Relaxed structures: Rh4InSe8

In Rh4InSe8, one Se atom in 16 (4-fold site) was replaced by S, Cl or Te. All runs used one cell of 26 atoms, in which the atoms and the lattice relaxed.

Rh4InSe8 (I-4m2), relaxed in r2SCAN:
{"group": "I-4m2", "cell": {"a": 7.496, "c": 10.605}, "sites": [["In", "2a", 0, 0, 0], ["Rh", "8i", 0, 0.2412, 0.3794], ["Se", "8i", 0, 0.222, 0.6109], ["Se", "8i", 0, 0.2824, 0.1413]]}

Rh4InSe8 (I-4m2), relaxed in PBEsol:
{"group": "I-4m2", "cell": {"a": 7.449, "c": 10.54}, "sites": [["In", "2a", 0, 0, 0], ["Rh", "8i", 0, 0.2421, 0.379], ["Se", "8i", 0, 0.2211, 0.6105], ["Se", "8i", 0, 0.285, 0.1426]]}

S substituting for Se (4-fold site) in Rh4InSe8 (I-4m2), 1 in 16, relaxed in r2SCAN:
26
Lattice="-5.2817 0 5.2817 -5.2677 -0.0185 -5.2677 -0.0186 -10.5711 -0.0186" pbc="T T T"
In -5.19 -0.102 -5.19
Se -4.099 -6.43 -4.099
Se -6.455 -4.122 -4.086
Rh -4 -3.978 -4
Se -6.76 -9.119 -3.8
S -3.756 -1.531 -3.756
Se -9.081 -9.119 -1.478
Se -6.775 -6.802 -1.494
Se -3.788 -3.787 -1.491
Se -1.476 -1.492 -1.476
Rh -6.56 -9.317 -1.278
Rh -1.275 -4.014 -1.275
Rh -4.009 -1.276 -1.319
Se -4.1 -9.395 -1.205
Se -1.192 -6.469 -1.192
Se -9.368 -4.122 -1.173
Se -6.467 -1.204 -1.186
In -5.291 -5.285 -0.01
Se -4.151 -1.175 1.131
Se -6.487 -9.395 1.182
Rh -4.03 -9.297 1.252
Rh -1.284 -6.563 1.261
Rh -6.601 -1.276 1.273
Se -3.801 -6.787 1.481
Se -6.773 -3.787 1.493
Rh -4.02 -6.563 3.998

S substituting for Se (4-fold site) in Rh4InSe8 (I-4m2), 1 in 16, relaxed in PBEsol:
26
Lattice="-5.2401 0 5.2401 -5.2359 -0.0068 -5.2359 -0.0068 -10.5142 -0.0068" pbc="T T T"
In -5.147 -0.097 -5.147
Se -4.07 -6.376 -4.07
Se -6.408 -4.093 -4.062
Rh -3.968 -3.937 -3.968
S -3.71 -1.536 -3.71
Se -6.737 -6.768 -1.497
Se -3.746 -3.747 -1.491
Se -1.474 -1.494 -1.474
Rh -6.514 -9.248 -1.274
Rh -1.267 -3.985 -1.267
Rh -3.973 -1.268 -1.318
Se -4.071 -9.344 -1.19
Se -1.18 -6.425 -1.18
Se -9.302 -4.093 -1.168
Se -6.418 -1.177 -1.178
In -5.245 -5.256 -0.005
Se -4.122 -1.163 1.118
Se -6.43 -9.344 1.169
Rh -3.987 -9.245 1.253
Rh -1.27 -6.532 1.259
Rh -6.558 -1.268 1.267
Se -1.485 -9.035 1.474
Se -3.753 -6.768 1.487
Se -6.731 -3.747 1.494
Se -3.766 -9.035 3.755
Rh -3.981 -6.532 3.97

Cl substituting for Se (4-fold site) in Rh4InSe8 (I-4m2), 1 in 16, relaxed in r2SCAN:
26
Lattice="-5.3207 0 5.3207 -5.3019 -0.0226 -5.3019 -0.0226 -10.6337 -0.0226" pbc="T T T"
Se -4.144 -6.474 -4.144
Rh -6.596 -6.638 -4.027
Rh -4.033 -4.083 -4.033
Cl -3.904 -1.421 -3.904
Se -6.807 -9.161 -3.784
Se -9.105 -9.161 -1.486
Se -6.814 -6.837 -1.494
Se -3.822 -3.823 -1.512
Se -1.503 -1.544 -1.503
Rh -6.578 -9.362 -1.258
Rh -9.347 -6.638 -1.275
Rh -1.291 -4.077 -1.291
Se -4.134 -9.479 -1.164
Se -1.185 -6.519 -1.185
Rh -4.013 -1.3 -1.241
Se -6.462 -1.181 -1.141
In -0.123 -10.547 -0.123
In -5.323 -5.316 -0.002
Se -4.175 -1.178 1.146
Se -6.485 -9.479 1.187
Se -1.182 -4.162 1.162
Rh -4.028 -9.363 1.293
Rh -6.562 -1.3 1.308
Se -3.82 -6.834 1.5
Se -6.833 -3.823 1.499
Se -4.158 -4.162 4.138

Cl substituting for Se (4-fold site) in Rh4InSe8 (I-4m2), 1 in 16, relaxed in PBEsol:
26
Lattice="-5.2851 0 5.2851 -5.2661 -0.0212 -5.2661 -0.0212 -10.5661 -0.0212" pbc="T T T"
Se -4.12 -6.417 -4.12
Rh -6.552 -6.599 -3.992
Rh -4.001 -4.035 -4.001
Cl -3.847 -1.441 -3.847
Se -6.775 -9.087 -3.742
Se -9.027 -9.087 -1.49
Se -6.779 -6.807 -1.494
Se -3.781 -3.783 -1.515
Se -1.508 -1.551 -1.508
Rh -6.538 -9.298 -1.253
Rh -9.277 -6.599 -1.267
Rh -1.286 -4.044 -1.286
Rh -3.986 -1.294 -1.253
Se -4.108 -9.423 -1.152
Se -1.169 -6.472 -1.169
Se -6.42 -1.17 -1.135
In -0.113 -10.49 -0.113
In -5.284 -5.28 0.001
Se -4.162 -1.164 1.123
Se -6.438 -9.423 1.177
Se -1.17 -4.139 1.152
Rh -3.997 -9.303 1.289
Rh -6.539 -1.294 1.299
Se -3.779 -6.807 1.506
Se -6.8 -3.783 1.504
Se -4.133 -4.139 4.115

Te substituting for Se (4-fold site) in Rh4InSe8 (I-4m2), 1 in 16, relaxed in r2SCAN:
26
Lattice="-5.2068 0 5.2068 -5.3621 -0.0024 -5.3621 -0.0026 -10.8347 -0.0026" pbc="T T T"
Se -4.17 -6.602 -4.17
Se -6.519 -4.261 -4.203
Rh -4.06 -4.132 -4.06
Te -3.87 -1.525 -3.87
Se -6.785 -6.99 -1.579
Se -3.839 -3.894 -1.51
Se -1.544 -1.561 -1.544
Rh -6.59 -9.548 -1.383
Se -9.41 -4.261 -1.312
Rh -1.299 -4.092 -1.299
Se -6.541 -1.147 -1.334
Se -4.135 -9.695 -1.213
Se -1.189 -6.54 -1.189
Rh -4.096 -1.326 -1.223
In -0.129 -10.745 -0.129
In -5.287 -5.502 -0.08
Se -6.42 -9.695 1.072
Rh -6.43 -1.326 1.111
Rh -3.966 -9.542 1.241
Rh -1.259 -6.709 1.256
Se -3.956 -1.144 1.251
Se -3.786 -6.981 1.421
Se -6.717 -3.894 1.368
Se -1.471 -9.237 1.462
Se -3.745 -9.237 3.736
Rh -3.951 -6.709 3.948
